Relaxed structures: GeTe

The amount of Cr in GeTe was varied, by putting it in place of one Ge atom in cells of 54, 32 and 16 atoms. In each cell the atoms and the lattice relaxed.

GeTe (R3m), relaxed in vdW-DF-cx+U (VASP):
{"group": "R3m", "cell": {"a": 4.195, "c": 10.54}, "sites": [["Ge", "3a", 0, 0, 0.9929], ["Te", "3a", 0, 0, 0.4705]]}

Cr substituting for Ge in GeTe (R3m), 3.7% Cr, spin-polarized, relaxed in r2SCAN (our DFT code):
{"group": "R3m", "cell": {"a": 12.536, "c": 33.333}, "sites": [["Cr", "3a", 0, 0, 0.6743], ["Ge", "3a", 0, 0, 0.3321], ["Ge", "3a", 0, 0, 0.9994], ["Ge", "9b", 0.1107, 0.2214, 0.4437], ["Ge", "9b", 0.1108, 0.5554, 0.7776], ["Ge", "9b", 0.1108, 0.2216, 0.7778], ["Ge", "9b", 0.2213, 0.1107, 0.5552], ["Ge", "9b", 0.2218, 0.4437, 0.5559], ["Ge", "9b", 0.2221, 0.111, 0.2218], ["Ge", "18c", 0.0016, 0.3336, 0.6658], ["Te", "3a", 0, 0, 0.1789], ["Te", "3a", 0, 0, 0.5105], ["Te", "3a", 0, 0, 0.8461], ["Te", "9b", 0.1082, 0.2164, 0.6257], ["Te", "9b", 0.1102, 0.5551, 0.9564], ["Te", "9b", 0.1109, 0.2217, 0.9564], ["Te", "9b", 0.2142, 0.1071, 0.733], ["Te", "9b", 0.2216, 0.1108, 0.4013], ["Te", "9b", 0.222, 0.444, 0.7349], ["Te", "18c", 0.0001, 0.3337, 0.179]]}

Cr substituting for Ge in GeTe (R3m), 3.7% Cr, spin-polarized, relaxed in PBEsol (our DFT code):
{"group": "R3m", "cell": {"a": 12.465, "c": 31.675}, "sites": [["Cr", "3a", 0, 0, 0.6751], ["Ge", "3a", 0, 0, 0.0013], ["Ge", "3a", 0, 0, 0.3341], ["Ge", "9b", 0.111, 0.2219, 0.7796], ["Ge", "9b", 0.111, 0.5555, 0.1116], ["Ge", "9b", 0.1111, 0.5555, 0.7789], ["Ge", "9b", 0.2203, 0.1102, 0.557], ["Ge", "9b", 0.2214, 0.4428, 0.5578], ["Ge", "9b", 0.2221, 0.4442, 0.8897], ["Ge", "18c", 0.0004, 0.3325, 0.6674], ["Te", "3a", 0, 0, 0.1772], ["Te", "3a", 0, 0, 0.509], ["Te", "3a", 0, 0, 0.8452], ["Te", "9b", 0.1056, 0.2112, 0.6243], ["Te", "9b", 0.111, 0.5555, 0.955], ["Te", "9b", 0.1111, 0.5555, 0.6219], ["Te", "9b", 0.2127, 0.1064, 0.731], ["Te", "9b", 0.222, 0.444, 0.0661], ["Te", "9b", 0.222, 0.444, 0.7334], ["Te", "18c", 0.0012, 0.3335, 0.5107]]}

Cr substituting for Ge in GeTe (R3m), 6.25% Cr, spin-polarized, relaxed in r2SCAN (our DFT code):
{"group": "R3m", "cell": {"a": 16.719, "c": 10.894}, "sites": [["Cr", "3a", 0, 0, 0.0225], ["Ge", "9b", 0.0828, 0.1656, 0.6701], ["Ge", "9b", 0.166, 0.083, 0.332], ["Ge", "9b", 0.1683, 0.3365, 0.3371], ["Ge", "18c", 0.0834, 0.4154, 0.6662], ["Te", "3a", 0, 0, 0.5354], ["Te", "9b", 0.0808, 0.1616, 0.1946], ["Te", "9b", 0.1643, 0.0821, 0.8717], ["Te", "9b", 0.1669, 0.3338, 0.8667], ["Te", "18c", 0.0847, 0.4175, 0.2023]]}

Cr substituting for Ge in GeTe (R3m), 6.25% Cr, spin-polarized, relaxed in PBEsol (our DFT code):
{"group": "R3m", "cell": {"a": 16.597, "c": 10.341}, "sites": [["Cr", "3a", 0, 0, 0.024], ["Ge", "9b", 0.0831, 0.1662, 0.6756], ["Ge", "9b", 0.166, 0.083, 0.3399], ["Ge", "9b", 0.1678, 0.3357, 0.3467], ["Ge", "18c", 0.0837, 0.4161, 0.6733], ["Te", "3a", 0, 0, 0.5268], ["Te", "9b", 0.0807, 0.1613, 0.1877], ["Te", "9b", 0.1608, 0.0804, 0.8662], ["Te", "9b", 0.1667, 0.3335, 0.8597], ["Te", "18c", 0.084, 0.4167, 0.1946]]}

Cr substituting for Ge in GeTe (R3m), 12.5% Cr, spin-polarized, relaxed in r2SCAN (our DFT code):
{"group": "R3m", "cell": {"a": 8.352, "c": 21.381}, "sites": [["Cr", "3a", 0, 0, 0.4878], ["Ge", "3a", 0, 0, 0.9932], ["Ge", "9b", 0.0024, 0.5012, 0.5005], ["Ge", "9b", 0.1667, 0.3334, 0.3326], ["Te", "3a", 0, 0, 0.2343], ["Te", "3a", 0, 0, 0.7342], ["Te", "9b", 0.0061, 0.5031, 0.2324], ["Te", "9b", 0.1708, 0.3415, 0.0692]]}

Cr substituting for Ge in GeTe (R3m), 12.5% Cr, spin-polarized, relaxed in PBEsol (our DFT code):
{"group": "R3m", "cell": {"a": 8.271, "c": 20.455}, "sites": [["Cr", "3a", 0, 0, 0.4882], ["Ge", "3a", 0, 0, 0.9901], ["Ge", "9b", 0.0001, 0.5001, 0.4958], ["Ge", "9b", 0.167, 0.3341, 0.3287], ["Te", "3a", 0, 0, 0.2378], ["Te", "3a", 0, 0, 0.7377], ["Te", "9b", 0.0114, 0.5057, 0.2351], ["Te", "9b", 0.1712, 0.3424, 0.0736]]}

Cr substituting for Ge in GeTe (R3m), 12.5% Cr, spin-polarized, relaxed in vdW-DF-cx+U (VASP):
{"group": "R3m", "cell": {"a": 8.359, "c": 20.71}, "sites": [["Cr", "3a", 0, 0, 0.5122], ["Ge", "3a", 0, 0, 0.0109], ["Ge", "9b", 0.0003, 0.5001, 0.0041], ["Ge", "9b", 0.1669, 0.3339, 0.837], ["Te", "3a", 0, 0, 0.2622], ["Te", "3a", 0, 0, 0.7622], ["Te", "9b", 0.0037, 0.5019, 0.2614], ["Te", "9b", 0.1698, 0.3397, 0.0971]]}

Cr substituting for Ge in GeTe (R3m), 12.5% Cr, spin-polarized, relaxed in r2SCAN+rVV10 (our DFT code):
{"group": "R3m", "cell": {"a": 8.314, "c": 21.034}, "sites": [["Cr", "3a", 0, 0, 0.5125], ["Ge", "3a", 0, 0, 0.0086], ["Ge", "9b", 0.0003, 0.5001, 0.0016], ["Ge", "9b", 0.1674, 0.3349, 0.834], ["Te", "3a", 0, 0, 0.2649], ["Te", "3a", 0, 0, 0.7648], ["Te", "9b", 0.0073, 0.5037, 0.2631], ["Te", "9b", 0.1701, 0.3402, 0.0999]]}
